Relaxed structures: CaRuBN

The amount of Ir in CaRuBN was varied, by putting it in place of one Ru atom in cells of 32 and 16 atoms. In each cell the atoms and the lattice relaxed.

CaRuBN (P4/nmm), relaxed in r2SCAN+rVV10:
{"group": "P4/nmm", "origin": 2, "cell": {"a": 3.577, "c": 8.009}, "sites": [["B", "2c", 0.25, 0.25, 0.1802], ["Ca", "2c", 0.25, 0.25, 0.6517], ["N", "2c", 0.25, 0.25, 0.3519], ["Ru", "2a", 0.25, 0.75, 0]]}

CaRuBN (P4/nmm), relaxed in HSE06:
{"group": "P4/nmm", "origin": 2, "cell": {"a": 3.579, "c": 8.017}, "sites": [["B", "2c", 0.25, 0.25, 0.179], ["Ca", "2c", 0.25, 0.25, 0.6515], ["N", "2c", 0.25, 0.25, 0.3497], ["Ru", "2a", 0.25, 0.75, 0]]}

CaRuBN (P4/nmm), relaxed in HSE12+SOC:
{"group": "P4/nmm", "origin": 2, "cell": {"a": 3.579, "c": 8.004}, "sites": [["B", "2c", 0.25, 0.25, 0.179], ["Ca", "2c", 0.25, 0.25, 0.6515], ["N", "2c", 0.25, 0.25, 0.3495], ["Ru", "2a", 0.25, 0.75, 0]]}

Ir substituting for Ru in CaRuBN (P4/nmm), 12.5% Ir, relaxed in r2SCAN:
{"group": "I-4m2", "cell": {"a": 7.196, "c": 16.009}, "sites": [["B", "8i", 0, 0.2483, 0.0882], ["B", "8i", 0, 0.2504, 0.5908], ["Ca", "8i", 0, 0.2501, 0.8262], ["Ca", "8i", 0, 0.2504, 0.3256], ["Ir", "2a", 0, 0, 0], ["N", "8i", 0, 0.2491, 0.1743], ["N", "8i", 0, 0.2493, 0.6765], ["Ru", "2b", 0, 0, 0.5], ["Ru", "4f", 0, 0.5, 0.5006], ["Ru", "8g", 0.246, 0.246, 0.5]]}

Ir substituting for Ru in CaRuBN (P4/nmm), 12.5% Ir, relaxed in PBEsol:
{"group": "I-4m2", "cell": {"a": 7.16, "c": 15.89}, "sites": [["B", "8i", 0, 0.2487, 0.088], ["B", "8i", 0, 0.2501, 0.5904], ["Ca", "8i", 0, 0.2502, 0.8264], ["Ca", "8i", 0, 0.2503, 0.3258], ["Ir", "2a", 0, 0, 0], ["N", "8i", 0, 0.2491, 0.1751], ["N", "8i", 0, 0.2494, 0.6772], ["Ru", "2b", 0, 0, 0.5], ["Ru", "4f", 0, 0.5, 0.5005], ["Ru", "8g", 0.2462, 0.2462, 0.5]]}

Ir substituting for Ru in CaRuBN (P4/nmm), 12.5% Ir, relaxed in r2SCAN+rVV10:
{"group": "I-4m2", "cell": {"a": 7.176, "c": 15.969}, "sites": [["B", "8i", 0, 0.2484, 0.0883], ["B", "8i", 0, 0.2504, 0.5909], ["Ca", "8i", 0, 0.2501, 0.8262], ["Ca", "8i", 0, 0.2504, 0.3256], ["Ir", "2a", 0, 0, 0], ["N", "8i", 0, 0.2492, 0.1747], ["N", "8i", 0, 0.2493, 0.6768], ["Ru", "2b", 0, 0, 0.5], ["Ru", "4f", 0, 0.5, 0.5005], ["Ru", "8g", 0.2461, 0.2461, 0.5]]}

Ir substituting for Ru in CaRuBN (P4/nmm), 12.5% Ir, relaxed in HSE06:
{"group": "I-4m2", "cell": {"a": 7.183, "c": 15.974}, "sites": [["B", "8i", 0, 0.2462, 0.0869], ["B", "8i", 0, 0.2521, 0.5909], ["Ca", "8i", 0, 0.2497, 0.8263], ["Ca", "8i", 0, 0.2508, 0.3255], ["Ir", "2a", 0, 0, 0], ["N", "8i", 0, 0.249, 0.6763], ["N", "8i", 0, 0.2494, 0.173], ["Ru", "2b", 0, 0, 0.5], ["Ru", "4f", 0, 0.5, 0.5012], ["Ru", "8g", 0.2442, 0.2442, 0.5]]}

Ir substituting for Ru in CaRuBN (P4/nmm), 25% Ir, relaxed in r2SCAN:
{"group": "I-42m", "cell": {"a": 5.103, "c": 15.951}, "sites": [["B", "8i", 0.2475, 0.2475, 0.0889], ["Ca", "8i", 0.2485, 0.2485, 0.3259], ["Ir", "2a", 0, 0, 0], ["N", "8i", 0.2474, 0.2474, 0.1752], ["Ru", "2b", 0, 0, 0.5], ["Ru", "4c", 0, 0.5, 0]]}

Ir substituting for Ru in CaRuBN (P4/nmm), 25% Ir, relaxed in PBEsol:
{"group": "I-42m", "cell": {"a": 5.077, "c": 15.845}, "sites": [["B", "8i", 0.248, 0.248, 0.0886], ["Ca", "8i", 0.2485, 0.2485, 0.3261], ["Ir", "2a", 0, 0, 0], ["N", "8i", 0.2475, 0.2475, 0.1759], ["Ru", "2b", 0, 0, 0.5], ["Ru", "4c", 0, 0.5, 0]]}

Ir substituting for Ru in CaRuBN (P4/nmm), 25% Ir, relaxed in r2SCAN+rVV10:
{"group": "I-42m", "cell": {"a": 5.089, "c": 15.913}, "sites": [["B", "8i", 0.2477, 0.2477, 0.089], ["Ca", "8i", 0.2485, 0.2485, 0.326], ["Ir", "2a", 0, 0, 0], ["N", "8i", 0.2474, 0.2474, 0.1755], ["Ru", "2b", 0, 0, 0.5], ["Ru", "4c", 0, 0.5, 0]]}

Ir substituting for Ru in CaRuBN (P4/nmm), 25% Ir, relaxed in HSE06:
{"group": "I-42m", "cell": {"a": 5.099, "c": 15.902}, "sites": [["B", "8i", 0.2441, 0.2441, 0.0881], ["Ca", "8i", 0.2477, 0.2477, 0.3258], ["Ir", "2a", 0, 0, 0], ["N", "8i", 0.2466, 0.2466, 0.1743], ["Ru", "2b", 0, 0, 0.5], ["Ru", "4c", 0, 0.5, 0]]}

Ir substituting for Ru in CaRuBN (P4/nmm), 25% Ir, relaxed in HSE12+SOC:
{"group": "I-42m", "cell": {"a": 5.093, "c": 15.897}, "sites": [["B", "8i", 0.2456, 0.2456, 0.0882], ["Ca", "8i", 0.2481, 0.2481, 0.3257], ["Ir", "2a", 0, 0, 0], ["N", "8i", 0.247, 0.247, 0.1743], ["Ru", "2b", 0, 0, 0.5], ["Ru", "4c", 0, 0.5, 0]]}
